Relaxed structures: InBr

In InBr, every In atom was replaced by Na, Ag or Tl. Each began in the structure of InBr, and the atoms and the lattice relaxed within its symmetry.

NaBr (Cmcm), relaxed in r2SCAN (VASP) (doubtful):
{"group": "Cmcm", "cell": {"a": 4.037, "b": 13.196, "c": 4.198}, "sites": [["Br", "4c", 0, 0.1327, 0.25], ["Na", "4c", 0, 0.3558, 0.25]]}

AgBr (Cmcm), unstable to distortion according to a learned potential, relaxed in r2SCAN (VASP):
{"group": "Cmcm", "cell": {"a": 3.891, "b": 11.701, "c": 4.079}, "sites": [["Ag", "4c", 0, 0.4037, 0.25], ["Br", "4c", 0, 0.1355, 0.25]]}

TlBr (Cmcm), unstable to distortion according to a learned potential, relaxed in r2SCAN (VASP) (doubtful):
{"group": "Cmcm", "cell": {"a": 4.399, "b": 12.457, "c": 4.994}, "sites": [["Br", "4c", 0, 0.1366, 0.25], ["Tl", "4c", 0, 0.3883, 0.25]]}

AgBr (Cmcm), held on the lattice of InBr, relaxed in r2SCAN (VASP) (doubtful):
{"group": "Cmcm", "cell": {"a": 4.576, "b": 12.423, "c": 4.58}, "sites": [["Ag", "4c", 0, 0.346, 0.25], ["Br", "4c", 0, 0.1328, 0.25]]}
